Relaxed structures: SnSi2O6

The Sn and Si atoms of SnSi2O6 were arranged in different patterns on the sites that they share. All patterns used one cell of 18 atoms with 6 of these sites, and the atoms and the lattice relaxed.

SnSi2O6 (C222), C222 order with 67% unlike pairs, relaxed in r2SCAN (VASP):
{"group": "C222", "cell": {"a": 5.188, "b": 9.555, "c": 5.87}, "sites": [["O", "4h", 0, 0.2316, 0.5], ["O", "8l", 0.227, 0.3887, 0.1851], ["Si", "4k", 0.25, 0.25, 0.3409], ["Sn", "2b", 0, 0.5, 0]]}

SnSi2O6 (C222), C222 order with 67% unlike pairs, relaxed in PBEsol (VASP):
{"group": "C222", "cell": {"a": 5.217, "b": 9.552, "c": 5.874}, "sites": [["O", "4h", 0, 0.2319, 0.5], ["O", "8l", 0.2298, 0.3899, 0.1844], ["Si", "4k", 0.25, 0.25, 0.3404], ["Sn", "2b", 0, 0.5, 0]]}

SnSi2O6 (C222), C222 order with 33% unlike pairs, unstable to distortion according to a learned potential, relaxed in r2SCAN (VASP):
{"group": "C222", "cell": {"a": 5.149, "b": 9.116, "c": 12.166}, "sites": [["O", "4g", 0, 0.2045, 0], ["O", "4h", 0, 0.1724, 0.5], ["O", "8l", 0.1698, 0.3891, 0.8524], ["O", "8l", 0.2025, 0.4128, 0.299], ["Si", "4j", 0, 0.5, 0.2221], ["Si", "4k", 0.25, 0.25, 0.9268], ["Sn", "4k", 0.25, 0.25, 0.3972]]}

SnSi2O6 (C222), C222 order with 33% unlike pairs, unstable to distortion according to a learned potential, relaxed in PBEsol (VASP):
{"group": "C222", "cell": {"a": 5.168, "b": 9.15, "c": 12.167}, "sites": [["O", "4g", 0, 0.204, 0], ["O", "4h", 0, 0.1701, 0.5], ["O", "8l", 0.1704, 0.3892, 0.8515], ["O", "8l", 0.205, 0.4135, 0.3002], ["Si", "4j", 0, 0.5, 0.2233], ["Si", "4k", 0.25, 0.25, 0.9264], ["Sn", "4k", 0.25, 0.25, 0.398]]}
